Relaxed structures: CdMnTe2

Films of CdMnTe2 with (11-20) faces were cut to different thicknesses. Each has the bulk's composition, and bare surfaces. Indices refer to the conventional cell of the ordered crystal (R3m). On the cubic axes of the simpler crystal in which Mn and Cd aren't told apart, (11-20) is of the type {110}. The in-plane lattice was held at the bulk's, and all atoms relaxed.

The (11-20) surface of CdMnTe2 (R3m), 4.6 Å film, spin-polarized, not the ground state, relaxed in PBE (VASP):
8
Lattice="7.8952 0 0 -2.6817 7.505 0 0 0 15.3007" pbc="T T F"
Te -1.083 6.443 6.201
Te 4.06 2.641 6.331
Mn 3.716 0.155 7.326
Cd 6.377 3.895 7.321
Cd 7.718 0.142 7.98
Mn 2.375 3.908 7.975
Te 2.72 6.393 8.969
Te 0.258 2.69 9.1

The (11-20) surface of CdMnTe2 (R3m), 6.9 Å film, spin-polarized, not the ground state, relaxed in PBE (VASP):
12
Lattice="7.8952 0 0 -2.6817 7.505 0 0 0 17.6014" pbc="T T F"
Te -1.286 6.622 6.273
Te 3.856 2.737 6.405
Mn 3.749 0.13 7.039
Cd 6.325 3.926 6.959
Te 0.223 2.741 8.801
Mn 2.834 3.59 8.801
Te 2.714 6.388 8.801
Cd -2.422 7.357 8.801
Mn 3.749 0.13 10.563
Cd 6.325 3.926 10.642
Te 3.856 2.737 11.197
Te -1.286 6.622 11.328

The (11-20) surface of CdMnTe2 (R3m), 9.2 Å film, spin-polarized, not the ground state, relaxed in PBE (VASP):
16
Lattice="7.8952 0 0 -2.6817 7.505 0 0 0 19.902" pbc="T T F"
Te -1.27 6.603 6.2
Te 3.865 2.738 6.382
Cd 6.282 3.967 7.091
Mn 3.638 0.189 7.223
Cd -2.551 7.425 8.586
Mn 2.766 3.652 8.683
Te 0.18 2.776 8.905
Te 2.656 6.423 8.911
Te 3.997 2.671 10.991
Te -1.16 6.529 10.998
Mn 1.425 7.405 11.219
Cd -1.21 3.672 11.316
Mn 2.297 3.941 12.679
Cd 7.622 0.215 12.811
Te 2.524 6.49 13.52
Te 0.07 2.85 13.702
